Relaxed structures: AlB3N3P

In AlB3N3P, every Al atom was replaced by Ga or In. Each began in the structure of AlB3N3P, and the atoms and the lattice relaxed within its symmetry.

AlB3N3P (Cm), unstable to distortion according to a learned potential, relaxed in PBE+D3(BJ) (VASP):
{"group": "Cm", "cell": {"a": 13.543, "b": 2.789, "c": 4.999, "beta": 111.09}, "sites": [["Al", "2a", 0.2373, 0, 0.5743], ["B", "2a", 0.2519, 0.5, 0.094], ["B", "2a", 0.4955, 0, 0.5376], ["B", "2a", 0.4963, 0.5, 0.9545], ["N", "2a", 0.2497, 0, 0.9504], ["N", "2a", 0.256, 0.5, 0.3833], ["N", "2a", 0.4928, 0, 0.8238], ["P", "2a", 0.0205, 0, 0.3488]]}
